Crystal record: Ca6AgAuGa4 (I4/mmm)

This crystal was modelled from Ca3AgIn2 (P4/mmm) by replacing 50% of the Ag by Au in an ordered pattern, then replacing In by Ga.

Method
The geometry is from PBEsol (420 eV cutoff) under symmetry constraints. Values from the hybrid HSEsol, the machine-learned potential PET-OMat-S and r2SCAN follow a separate relaxation.

Computing times, on virtual CPUs of a shared Intel Xeon server
Method | k-points | One run
PBEsol | 6×6×6 | 2.2 min on 1 CPU
r2SCAN | 6×6×6 | 3.5 min on 1 CPU
HSEsol | 6×6×6 | 2.1 min on 12 CPUs
PET-OMat-S | n/a | under 1 s on 1 CPU
One run is the wall time to compute the 12-atom cell from scratch, at fixed geometry with those k-points, plus any analysis of its bands, orbitals and charges, which differs between methods.

PBEsol: This metal's shear constants change too much with the k-mesh or smearing to give. HSEsol tends to make a metal's bands too wide and its moments too large, so a GGA is often nearer to measurement. HSEsol is HSE06's screened hybrid on PBEsol in place of PBE. The density of states is a broadened average over interpolated bands, and can be 20% or more from the value at the Fermi level itself.

Structure
Tetragonal, I4/mmm (No. 139), with a = 5.104 Å, c = 21.659 Å
Ca 4d (0, 1/2, 1/4), 8g (0, 1/2, 0.0828)
Au 2b (0, 0, 1/2)
Ag 2a (0, 0, 0)
Ga 4e (0, 0, 0.3310), 4e (0, 0, 0.1681)

Properties
Property | PBEsol | HSEsol | PET-OMat-S | r2SCAN
Formation energy (eV/atom) | −0.477 | n/a | −0.485 | −0.502
Volume per atom (Å³) | 23.51 | 23.99 | 24.83 | 24.26
Bulk modulus (GPa) | 44 | n/a | 39 | n/a
Density of states within 0.4 eV of E_F (states/eV per atom) | 0.51 | 0.41 | n/a | 0.48
Highest phonon at Γ (cm⁻¹) | 212 | n/a | 202 | 213

It has no band gap in PBEsol. It has none in HSEsol either.

Stability
At 0 K, PBEsol finds no imaginary vibration at the zone centre, though r2SCAN finds a vibration that is very soft or unstable.